Relaxed structures: Si2CGe

In Si2CGe, every Si atom was replaced by Sn or Pb. Each began in the structure of Si2CGe, and the atoms and the lattice relaxed within its symmetry.

Si2CGe (P-4m2), relaxed in revPBE (Quantum ESPRESSO):
{"group": "P-4m2", "cell": {"a": 3.46, "c": 5.151}, "sites": [["C", "1b", 0.5, 0.5, 0], ["Ge", "1d", 0, 0, 0.5], ["Si", "2g", 0, 0.5, 0.1948]]}

Si2CGe (P-4m2), relaxed in rev-vdW-DF2 (CP2K):
{"group": "P-4m2", "cell": {"a": 3.465, "c": 5.127}, "sites": [["C", "1b", 0.5, 0.5, 0], ["Ge", "1d", 0, 0, 0.5], ["Si", "2g", 0, 0.5, 0.1977]]}

Sn2CGe (P-4m2), relaxed in revPBE (Quantum ESPRESSO):
{"group": "P-4m2", "cell": {"a": 3.984, "c": 5.787}, "sites": [["C", "1b", 0.5, 0.5, 0], ["Ge", "1d", 0, 0, 0.5], ["Sn", "2g", 0, 0.5, 0.2072]]}

Sn2CGe (P-4m2), relaxed in rev-vdW-DF2 (CP2K):
{"group": "P-4m2", "cell": {"a": 3.991, "c": 5.78}, "sites": [["C", "1b", 0.5, 0.5, 0], ["Ge", "1d", 0, 0, 0.5], ["Sn", "2g", 0, 0.5, 0.2102]]}

Pb2CGe (P-4m2), relaxed in revPBE (Quantum ESPRESSO):
{"group": "P-4m2", "cell": {"a": 4.09, "c": 6.364}, "sites": [["C", "1b", 0.5, 0.5, 0], ["Ge", "1d", 0, 0, 0.5], ["Pb", "2g", 0, 0.5, 0.2043]]}

Pb2CGe (P-4m2), relaxed in rev-vdW-DF2 (CP2K):
{"group": "P-4m2", "cell": {"a": 4.133, "c": 6.237}, "sites": [["C", "1b", 0.5, 0.5, 0], ["Ge", "1d", 0, 0, 0.5], ["Pb", "2g", 0, 0.5, 0.2086]]}
